Relaxed structures: PtTe

One point defect at a time was put into PtTe: Pt-on-Te antisite; Te interstitial; Pt interstitial. The perfect cell has 28 atoms. Its lattice was held, and the atoms relaxed.

A neutral Pt-on-Te antisite in PtTe (R-3m), 28-atom cell, relaxed in PBEsol (VASP):
{"group": "R3", "cell": {"a": 10.484, "c": 19.826}, "sites": [["Pt", "3a", 0, 0, 0.083], ["Pt", "3a", 0, 0, 0.3427], ["Pt", "3a", 0, 0, 0.8491], ["Pt", "9b", 0.0372, 0.2393, 0.0128], ["Pt", "9b", 0.0373, 0.2126, 0.7537], ["Pt", "9b", 0.1316, 0.7066, 0.3427], ["Pt", "9b", 0.1474, 0.7193, 0.083], ["Te", "3a", 0, 0, 0.6211], ["Te", "9b", 0.0528, 0.2412, 0.2812], ["Te", "9b", 0.0543, 0.2442, 0.4782], ["Te", "9b", 0.1435, 0.7244, 0.8073], ["Te", "9b", 0.1533, 0.6991, 0.609]]}

A neutral Te interstitial in PtTe (R-3m), 28-atom cell, relaxed in PBEsol (VASP):
{"group": "R3", "cell": {"a": 10.484, "c": 19.826}, "sites": [["Pt", "3a", 0, 0, 0.6244], ["Pt", "3a", 0, 0, 0.7695], ["Pt", "9b", 0.0447, 0.2393, 0.1743], ["Pt", "9b", 0.0566, 0.2458, 0.434], ["Pt", "9b", 0.1409, 0.7088, 0.5098], ["Pt", "9b", 0.1426, 0.7108, 0.7692], ["Te", "3a", 0, 0, 0.0384], ["Te", "3a", 0, 0, 0.236], ["Te", "3a", 0, 0, 0.4919], ["Te", "9b", 0.0412, 0.236, 0.9058], ["Te", "9b", 0.0531, 0.2441, 0.7066], ["Te", "9b", 0.114, 0.7234, 0.2485], ["Te", "9b", 0.1443, 0.7231, 0.036]]}

A neutral Pt interstitial in PtTe (R-3m), 28-atom cell, relaxed in PBEsol (VASP):
{"group": "R-3", "cell": {"a": 10.484, "c": 19.826}, "sites": [["Pt", "3b", 0, 0, 0.5], ["Pt", "6c", 0, 0, 0.3638], ["Pt", "18f", 0.0393, 0.2359, 0.0358], ["Pt", "18f", 0.0499, 0.2385, 0.2949], ["Te", "6c", 0, 0, 0.0976], ["Te", "18f", 0.0485, 0.2369, 0.7686], ["Te", "18f", 0.0529, 0.2452, 0.5717]]}
